Relaxed structures from a DFT study of interstitial Cl in Dy2O3 (Ia-3)

They can include metastable forms and reference structures, such as a clean host or a free molecule. Learned potentials proposed many of the starting structures, and made any amorphous part.

A periodic cell (ClDy32O48, charge -1), relaxed in HSE06:
81
Lattice="0 0 -10.5989 0 10.5989 0 10.5989 0 0" pbc="T T T"
Dy 7.985 2.425 -10.588
Dy 7.885 7.731 -10.589
Dy 2.678 8.362 -10.596
Dy 2.612 2.895 -10.542
Dy 0.169 0.243 -10.396
O 4.023 1.473 -9.68
O 6.777 4.019 -9.561
O 1.536 6.706 -9.589
O 9.117 9.313 -9.54
Cl 0.44 4.05 -9.252
O 9.22 6.454 -9.237
O 6.308 6.865 -9.232
O 4.278 9.203 -9.243
O 6.686 1.104 -9.098
O 1.47 1.571 -9.082
O 9.387 1.554 -9.133
O 3.833 4.292 -9.093
O 1.403 9.445 -9.059
Dy 5.32 2.709 -8.316
Dy 10.577 7.99 -8.294
Dy 2.911 0.197 -8.073
Dy 8.252 0.019 -7.954
Dy 7.667 5.356 -7.984
Dy 2.342 5.423 -7.897
Dy 5.268 8.042 -7.616
Dy 0.077 2.358 -7.467
O 9.228 4.267 -6.788
O 3.923 6.412 -6.8
O 6.643 9.594 -6.795
O 4.26 1.582 -6.695
O 6.361 3.875 -6.696
O 1.044 6.838 -6.656
O 9.537 9.11 -6.65
O 1.448 0.889 -6.525
O 1.527 3.916 -6.402
O 6.797 6.718 -6.373
O 9.082 1.334 -6.272
O 3.792 9.276 -6.33
Dy 5.274 0.051 -5.323
Dy 2.663 2.323 -5.264
Dy 7.947 3.038 -5.326
Dy 5.303 5.34 -5.333
Dy 10.594 5.301 -5.325
Dy 2.652 7.68 -5.295
Dy 7.921 8.331 -5.305
Dy 10.574 10.593 -5.215
O 6.796 1.422 -4.258
O 3.812 3.979 -4.266
O 9.108 6.708 -4.32
O 1.498 9.254 -4.229
O 4.262 6.848 -3.95
O 1.004 1.564 -3.916
O 9.527 3.854 -3.944
O 6.335 9.169 -3.936
O 3.936 1.09 -3.792
O 6.649 4.305 -3.836
O 1.356 6.371 -3.769
O 9.195 9.575 -3.771
Dy 5.305 2.694 -2.984
Dy 0.001 8.041 -3.03
Dy 2.309 0.036 -2.652
Dy 3.017 5.328 -2.651
Dy 8.217 5.383 -2.713
Dy 7.645 0.09 -2.634
Dy 10.594 2.741 -2.313
Dy 5.287 8.017 -2.331
O 1.382 4.343 -1.489
O 6.61 6.393 -1.504
O 9.36 7.04 -1.516
O 3.943 9.618 -1.508
O 9.269 1.16 -1.442
O 6.402 1.587 -1.379
O 4.262 3.832 -1.371
O 1.051 9.138 -1.341
O 1.533 1.448 -1.203
O 9.104 4.124 -1.102
O 3.784 6.726 -1.064
O 6.806 9.299 -1.102
Dy 0.021 5.754 -0.38
Dy 5.364 0.064 -0.015
Dy 5.253 5.348 -0.001

A periodic cell (ClDy32O48, charge -1), relaxed in DD-RSH-CAM:
81
Lattice="0 0 -10.5989 0 10.5989 0 10.5989 0 0" pbc="T T T"
Dy 7.986 2.426 -10.586
Dy 7.887 7.732 -10.591
Dy 2.679 8.36 -10.596
Dy 2.614 2.889 -10.544
Dy 0.168 0.242 -10.397
O 4.024 1.472 -9.674
O 6.774 4.018 -9.558
O 1.531 6.707 -9.588
O 9.118 9.312 -9.537
Cl 0.439 4.049 -9.255
O 9.22 6.457 -9.239
O 6.311 6.862 -9.231
O 4.276 9.206 -9.243
O 6.686 1.107 -9.101
O 1.469 1.571 -9.083
O 9.386 1.55 -9.132
O 3.832 4.29 -9.095
O 1.402 9.445 -9.064
Dy 5.32 2.709 -8.314
Dy 10.579 7.991 -8.294
Dy 2.908 0.196 -8.072
Dy 8.25 0.02 -7.953
Dy 7.668 5.355 -7.985
Dy 2.346 5.426 -7.896
Dy 5.268 8.042 -7.618
Dy 0.076 2.353 -7.468
O 9.228 4.265 -6.785
O 3.924 6.415 -6.796
O 6.644 9.591 -6.792
O 4.257 1.58 -6.694
O 6.363 3.878 -6.696
O 1.046 6.835 -6.657
O 9.534 9.112 -6.651
O 1.447 0.893 -6.523
O 1.525 3.917 -6.406
O 6.794 6.719 -6.375
O 9.083 1.332 -6.272
O 3.796 9.275 -6.331
Dy 5.275 0.051 -5.323
Dy 2.662 2.326 -5.264
Dy 7.947 3.036 -5.326
Dy 5.303 5.341 -5.332
Dy 10.596 5.301 -5.324
Dy 2.652 7.682 -5.295
Dy 7.921 8.329 -5.304
Dy 10.575 10.592 -5.217
O 6.793 1.423 -4.255
O 3.816 3.978 -4.264
O 9.111 6.709 -4.318
O 1.495 9.253 -4.227
O 1.007 1.561 -3.915
O 9.524 3.858 -3.944
O 4.259 6.846 -3.949
O 6.337 9.172 -3.935
O 3.936 1.093 -3.795
O 6.65 4.302 -3.839
O 1.356 6.374 -3.771
O 9.194 9.574 -3.775
Dy 5.305 2.694 -2.982
Dy -0.001 8.042 -3.029
Dy 2.31 0.038 -2.652
Dy 3.015 5.327 -2.651
Dy 8.215 5.383 -2.713
Dy 7.646 0.089 -2.633
Dy 10.595 2.741 -2.315
Dy 5.288 8.017 -2.333
O 1.381 4.343 -1.485
O 6.611 6.396 -1.501
O 9.361 7.036 -1.517
O 3.942 9.616 -1.506
O 9.268 1.164 -1.44
O 6.404 1.584 -1.379
O 4.26 3.835 -1.371
O 1.054 9.139 -1.343
O 1.53 1.448 -1.204
O 9.106 4.123 -1.106
O 3.788 6.727 -1.067
O 6.801 9.299 -1.103
Dy 0.018 5.753 -0.38
Dy 5.362 0.065 -0.015
Dy 5.253 5.348 0

A periodic cell (ClDy32O48, atomic moments summing to 0.9 μB), relaxed in r2SCAN:
81
Lattice="0 0 -10.5989 0 10.5989 0 10.5989 0 0" pbc="T T T"
Dy 0.046 5.321 -10.595
Dy 0.062 10.547 -10.565
Dy 7.956 2.257 -10.546
O 3.84 1.345 -9.619
O 6.841 3.916 -9.556
O 1.529 6.681 -9.572
O 9.165 9.183 -9.534
O 1.09 3.814 -9.259
O 4.325 9.064 -9.267
O 9.64 1.486 -9.234
O 6.394 6.75 -9.246
O 6.723 1.005 -9.14
O 3.97 4.231 -9.132
O 9.275 6.335 -9.08
O 1.437 9.5 -9.091
Dy 5.39 2.641 -8.372
Dy 0.048 7.934 -8.268
Dy 2.386 5.334 -7.999
Dy 3.056 10.547 -7.994
Dy 8.333 10.57 -7.98
Dy 7.679 5.25 -7.935
Dy 0.08 2.644 -7.637
Dy 5.366 7.91 -7.639
O 1.505 1.088 -6.795
O 4.481 1.355 -6.836
O 9.303 4.223 -6.755
O 3.998 6.328 -6.794
O 6.746 9.487 -6.829
O 6.36 3.768 -6.676
O 1.107 6.794 -6.669
O 9.628 9.139 -6.65
O 9.142 1.373 -6.508
O 1.632 3.962 -6.441
O 6.889 6.65 -6.374
O 3.849 9.179 -6.397
Dy 3.075 2.468 -5.676
Dy 10.528 0.065 -5.298
Dy 0.098 5.271 -5.301
Dy 5.426 5.321 -5.291
Dy 2.707 7.62 -5.31
Dy 8.022 8.258 -5.319
Dy 5.356 10.512 -5.322
Dy 8.062 2.873 -5.221
O 6.704 1.35 -4.323
O 3.935 3.957 -4.314
O 9.189 6.654 -4.278
O 1.542 9.324 -4.246
Cl 1.363 2.07 -3.964
O 3.976 1.018 -3.922
O 9.619 3.882 -3.862
O 4.307 6.803 -3.938
O 6.435 9.065 -3.945
O 9.365 1.468 -3.813
O 6.752 4.226 -3.793
O 1.444 6.365 -3.818
O 9.278 9.478 -3.804
Dy 5.333 2.622 -3.033
Dy 0.076 7.945 -2.994
Dy 7.694 0.067 -2.716
Dy 3.023 5.263 -2.672
Dy 8.332 5.33 -2.66
Dy 2.449 10.551 -2.617
Dy 5.379 7.931 -2.33
Dy 10.379 2.624 -2.1
O 1.373 4.273 -1.482
O 6.715 6.339 -1.506
O 4.002 9.53 -1.525
O 6.375 1.495 -1.4
O 4.269 3.779 -1.405
O 9.599 6.814 -1.377
O 1.146 9.08 -1.379
O 9.18 0.921 -1.272
O 1.482 1.344 -1.083
O 3.851 6.64 -1.067
O 6.86 9.218 -1.07
O 9.056 3.955 -0.983
Dy 2.663 2.977 -0.04
Dy 5.351 5.274 -0.032
Dy 7.992 7.604 -0.001
Dy 2.713 8.248 -0.012
Dy 5.369 10.571 -0.035

A periodic cell (ClDy32O48, atomic moments summing to 0.9 μB), relaxed in r2SCAN:
81
Lattice="0 0 -10.5989 0 10.5989 0 10.5989 0 0" pbc="T T T"
Dy 7.883 7.695 -10.532
Dy 5.3 10.529 -10.534
O 9.327 9.18 -9.678
O 6.677 3.976 -9.58
O 1.459 6.723 -9.594
O 3.804 1.505 -9.509
O 9.515 1.482 -9.255
O 0.979 3.84 -9.255
O 3.764 4.481 -9.244
O 6.275 6.705 -9.249
O 4.091 9.144 -9.226
O 9.199 6.375 -9.104
O 6.785 9.366 -9.13
O 1.365 9.639 -9.113
Cl 6.636 1.364 -8.529
Dy 0.053 7.956 -8.342
Dy 4.924 3.075 -8.131
Dy 2.961 0.08 -7.954
Dy 7.566 5.334 -7.977
Dy 2.227 5.39 -7.958
Dy 8.498 10.379 -7.975
Dy 5.378 8.063 -7.726
Dy 10.559 2.663 -7.622
O 1.339 1.089 -6.784
O 9.193 4.27 -6.821
O 3.923 6.359 -6.831
O 1.044 6.841 -6.683
O 6.737 9.618 -6.716
O 4.16 1.631 -6.636
O 6.285 3.936 -6.643
O 9.616 9.055 -6.644
O 1.467 3.969 -6.37
O 6.804 6.753 -6.373
O 3.843 9.303 -6.374
O 9.116 1.373 -6.326
Dy 0.003 0.046 -5.278
Dy 5.299 0.098 -5.327
Dy 2.6 2.386 -5.266
Dy 7.927 3.023 -5.336
Dy 5.307 5.426 -5.278
Dy 10.567 5.351 -5.326
Dy 2.664 7.678 -5.349
Dy 7.939 8.332 -5.269
O 3.805 3.997 -4.271
O 9.093 6.714 -4.26
O 1.517 9.274 -4.264
O 6.781 1.444 -4.234
O 9.531 3.85 -3.96
O 1.027 1.529 -3.919
O 1.353 6.392 -3.85
O 4.225 6.887 -3.948
O 6.321 9.19 -3.943
O 3.93 1.109 -3.804
O 6.661 4.307 -3.797
O 9.221 9.599 -3.785
Dy 5.289 2.708 -2.979
Dy 10.597 7.992 -2.996
Dy 2.331 0.048 -2.666
Dy 7.605 0.076 -2.653
Dy 2.959 5.365 -2.688
Dy 8.269 5.379 -2.668
Dy 10.587 2.713 -2.352
Dy 5.279 8.022 -2.341
O 9.219 1.147 -1.518
O 1.331 4.324 -1.535
O 6.654 6.434 -1.534
O 3.949 9.628 -1.46
O 4.202 3.848 -1.419
O 9.529 6.86 -1.38
O 1.064 9.165 -1.416
O 6.353 1.543 -1.275
O 1.508 1.437 -1.1
O 9.074 4.002 -1.069
O 3.771 6.746 -1.11
O 6.794 9.278 -1.12
Dy 0.034 0.063 -0.052
Dy 2.604 3.055 -0.052
Dy 5.277 5.355 -0.086
Dy 7.982 2.449 -0.048
Dy 10.564 5.369 -0.028
Dy 2.619 8.334 -0.029
